Relaxed structures: ZnS

One point defect at a time was put into ZnS: S vacancy (site 1 of 4); Zn vacancy (site 2 of 4). The perfect cell has 48 atoms. Its lattice was held, and the atoms relaxed.

A neutral S vacancy (site 1 of 4) in ZnS (P63mc), 48-atom cell, relaxed in r2SCAN (VASP):
47
Lattice="5.7136 3.2988 0 0 -6.5975 0 0 0 -24.8988" pbc="T T T"
S 0.002 -6.593 -22.578
S 1.904 -3.294 -22.578
S 3.813 0.005 -22.578
Zn 0.002 -4.394 -21.767
Zn 3.81 -4.392 -21.772
Zn 1.907 -1.093 -21.772
S 0.002 -4.355 -19.421
S 3.812 -4.348 -19.429
S 1.905 -1.049 -19.429
Zn 1.914 -5.446 -18.615
Zn 0.002 -2.149 -18.624
Zn 3.803 -2.147 -18.615
S 1.932 -5.394 -16.265
S 0.002 -2.117 -16.276
S 3.785 -2.096 -16.265
Zn 0.002 -4.332 -15.49
Zn 3.848 -4.281 -15.447
Zn 1.869 -0.983 -15.447
S 0.002 -4.312 -13.158
S 3.887 -4.223 -13.094
S 1.83 -0.924 -13.094
Zn 1.899 -3.167 -12.461
Zn 3.818 0.132 -12.461
Zn 0.002 -6.388 -11.959
S 1.991 -3.357 -10.137
S 3.726 -0.059 -10.137
Zn 1.498 -5.666 -9.613
Zn 4.219 -2.367 -9.613
Zn 0.002 -2.633 -9.282
S 3.864 -2.299 -7.206
S 1.853 1 -7.206
S 0.002 -2.283 -7.041
Zn 1.965 -1.173 -6.375
Zn 3.752 2.126 -6.375
Zn 0.002 -4.529 -6.27
S 1.92 -1.155 -4.007
S 3.797 2.144 -4.007
S 0.002 -4.461 -3.946
Zn 3.802 -2.263 -3.167
Zn 0.002 -2.238 -3.199
Zn 1.915 1.036 -3.167
S 0.002 -2.218 -0.845
S 3.809 -2.224 -0.825
S 1.908 1.074 -0.825
Zn 1.901 -3.318 -0.026
Zn 0.002 -0.023 -0.024
Zn 3.816 -0.019 -0.026

A neutral S vacancy (site 1 of 4) in ZnS (P63mc), 48-atom cell, relaxed in PBEsol (Quantum ESPRESSO):
47
Lattice="5.675 3.2764 0 0 -6.5529 0 0 0 -24.7433" pbc="T T T"
S 0.002 -6.537 -22.439
S 1.89 -3.261 -22.438
S 3.788 0.015 -22.438
Zn 0.002 -4.352 -21.626
Zn 3.784 -4.349 -21.635
Zn 1.894 -1.073 -21.635
S 0.002 -4.32 -19.294
S 3.787 -4.312 -19.304
S 1.892 -1.036 -19.304
Zn 1.902 -5.403 -18.49
Zn 0.002 -2.128 -18.499
Zn 3.777 -2.127 -18.49
S 1.922 -5.358 -16.153
S 0.002 -2.104 -16.165
S 3.757 -2.081 -16.153
Zn 0.002 -4.304 -15.387
Zn 3.823 -4.253 -15.336
Zn 1.855 -0.976 -15.336
S 0.002 -4.292 -13.067
S 3.868 -4.194 -12.999
S 1.811 -0.918 -12.999
Zn 1.886 -3.15 -12.376
Zn 3.792 0.126 -12.376
Zn 0.002 -6.348 -11.866
S 1.987 -3.344 -10.068
S 3.691 -0.067 -10.068
Zn 1.478 -5.634 -9.561
Zn 4.2 -2.358 -9.561
Zn 0.002 -2.604 -9.234
S 3.838 -2.291 -7.177
S 1.841 0.986 -7.177
S 0.002 -2.274 -6.997
Zn 1.954 -1.173 -6.345
Zn 3.724 2.104 -6.345
Zn 0.002 -4.508 -6.245
S 1.908 -1.15 -3.993
S 3.771 2.126 -3.993
S 0.002 -4.435 -3.932
Zn 3.775 -2.251 -3.157
Zn 0.002 -2.226 -3.188
Zn 1.903 1.025 -3.157
S 0.002 -2.201 -0.848
S 3.782 -2.209 -0.828
S 1.896 1.068 -0.828
Zn 1.887 -3.295 -0.029
Zn 0.002 -0.021 -0.028
Zn 3.791 -0.018 -0.029

A neutral Zn vacancy (site 2 of 4) in ZnS (P63mc), 48-atom cell, spin-polarized, relaxed in r2SCAN (VASP):
{"group": "P31m", "cell": {"a": 6.598, "c": 24.899}, "sites": [["S", "1a", 0, 0, 0.1552], ["S", "1a", 0, 0, 0.532], ["S", "1a", 0, 0, 0.7843], ["S", "2b", "1/3", "2/3", 0.1553], ["S", "2b", "1/3", "2/3", 0.5324], ["S", "2b", "1/3", "2/3", 0.7817], ["S", "3c", 0, 0.3295, 0.9044], ["S", "3c", 0, 0.3335, 0.4068], ["S", "3c", 0, 0.6667, 0.2811], ["S", "3c", 0, 0.6668, 0.0298], ["S", "3c", 0, 0.6673, 0.6575], ["Zn", "1a", 0, 0, 0.249], ["Zn", "1a", 0, 0, 0.6263], ["Zn", "2b", "1/3", "2/3", 0.2491], ["Zn", "2b", "1/3", "2/3", 0.6268], ["Zn", "2b", "1/3", "2/3", 0.8762], ["Zn", "3c", 0, 0.3327, 0.9964], ["Zn", "3c", 0, 0.3336, 0.5009], ["Zn", "3c", 0, 0.6664, 0.1232], ["Zn", "3c", 0, 0.6668, 0.3751], ["Zn", "3c", 0, 0.6735, 0.7527]]}

A neutral Zn vacancy (site 2 of 4) in ZnS (P63mc), 48-atom cell, spin-polarized, relaxed in PBEsol (Quantum ESPRESSO) (doubtful):
{"group": "P31m", "cell": {"a": 6.553, "c": 24.743}, "sites": [["S", "1a", 0, 0, 0.155], ["S", "1a", 0, 0, 0.5321], ["S", "1a", 0, 0, 0.7869], ["S", "2b", "1/3", "2/3", 0.1551], ["S", "2b", "1/3", "2/3", 0.5326], ["S", "2b", "1/3", "2/3", 0.782], ["S", "3c", 0, 0.3237, 0.9036], ["S", "3c", 0, 0.3335, 0.4068], ["S", "3c", 0, 0.6666, 0.0294], ["S", "3c", 0, 0.6668, 0.2811], ["S", "3c", 0, 0.6676, 0.6579], ["Zn", "1a", 0, 0, 0.2489], ["Zn", "1a", 0, 0, 0.6263], ["Zn", "2b", "1/3", "2/3", 0.249], ["Zn", "2b", "1/3", "2/3", 0.627], ["Zn", "2b", "1/3", "2/3", 0.8768], ["Zn", "3c", 0, 0.3328, 0.9958], ["Zn", "3c", 0, 0.3336, 0.5008], ["Zn", "3c", 0, 0.6664, 0.1229], ["Zn", "3c", 0, 0.6668, 0.3749], ["Zn", "3c", 0, 0.6761, 0.7532]]}
